Relaxed structures: In7P6As

Biaxial strain was applied to In7P6As in the (0001) plane. Positive strain is tensile. Indices refer to the conventional cell of the ordered crystal (R3m). On the cubic axes of the simpler crystal in which P and As aren't told apart, (0001) is of the type {111}. The atoms and the rest of the lattice relaxed, so that the only stress is the imposed one.

In7P6As (R3m), -0.8% biaxial strain in the (0001) plane, relaxed in PBEsol (VASP):
{"group": "R3m", "cell": {"a": 4.145, "c": 71.991}, "sites": [["As", "3a", 0, 0, 0.6068], ["In", "3a", 0, 0, 0.0009], ["In", "3a", 0, 0, 0.1426], ["In", "3a", 0, 0, 0.287], ["In", "3a", 0, 0, 0.4287], ["In", "3a", 0, 0, 0.5703], ["In", "3a", 0, 0, 0.7148], ["In", "3a", 0, 0, 0.8565], ["P", "3a", 0, 0, 0.0362], ["P", "3a", 0, 0, 0.1779], ["P", "3a", 0, 0, 0.3223], ["P", "3a", 0, 0, 0.464], ["P", "3a", 0, 0, 0.7501], ["P", "3a", 0, 0, 0.8918]]}

In7P6As (R3m), +0.8% biaxial strain in the (0001) plane, relaxed in PBEsol (VASP):
{"group": "R3m", "cell": {"a": 4.212, "c": 71.295}, "sites": [["As", "3a", 0, 0, 0.3929], ["In", "3a", 0, 0, 0.1437], ["In", "3a", 0, 0, 0.2854], ["In", "3a", 0, 0, 0.4298], ["In", "3a", 0, 0, 0.5715], ["In", "3a", 0, 0, 0.7132], ["In", "3a", 0, 0, 0.8576], ["In", "3a", 0, 0, 0.9993], ["P", "3a", 0, 0, 0.108], ["P", "3a", 0, 0, 0.2497], ["P", "3a", 0, 0, 0.5358], ["P", "3a", 0, 0, 0.6775], ["P", "3a", 0, 0, 0.8219], ["P", "3a", 0, 0, 0.9636]]}

In7P6As (R3m), +1.6% biaxial strain in the (0001) plane, relaxed in PBEsol (VASP):
{"group": "R3m", "cell": {"a": 4.245, "c": 70.96}, "sites": [["As", "3a", 0, 0, 0.6072], ["In", "3a", 0, 0, 0.0006], ["In", "3a", 0, 0, 0.1423], ["In", "3a", 0, 0, 0.2867], ["In", "3a", 0, 0, 0.4284], ["In", "3a", 0, 0, 0.5701], ["In", "3a", 0, 0, 0.7145], ["In", "3a", 0, 0, 0.8562], ["P", "3a", 0, 0, 0.0365], ["P", "3a", 0, 0, 0.1782], ["P", "3a", 0, 0, 0.3226], ["P", "3a", 0, 0, 0.4643], ["P", "3a", 0, 0, 0.7504], ["P", "3a", 0, 0, 0.8921]]}

In7P6As (R3m), +1.6% biaxial strain in the (0001) plane, other dimensions held, relaxed in PBEsol (VASP):
{"group": "R3m", "cell": {"a": 4.245, "c": 71.638}, "sites": [["As", "3a", 0, 0, 0.6071], ["In", "3a", 0, 0, 0.0006], ["In", "3a", 0, 0, 0.1423], ["In", "3a", 0, 0, 0.2868], ["In", "3a", 0, 0, 0.4284], ["In", "3a", 0, 0, 0.5702], ["In", "3a", 0, 0, 0.7145], ["In", "3a", 0, 0, 0.8562], ["P", "3a", 0, 0, 0.0364], ["P", "3a", 0, 0, 0.1781], ["P", "3a", 0, 0, 0.3225], ["P", "3a", 0, 0, 0.4642], ["P", "3a", 0, 0, 0.7503], ["P", "3a", 0, 0, 0.8921]]}
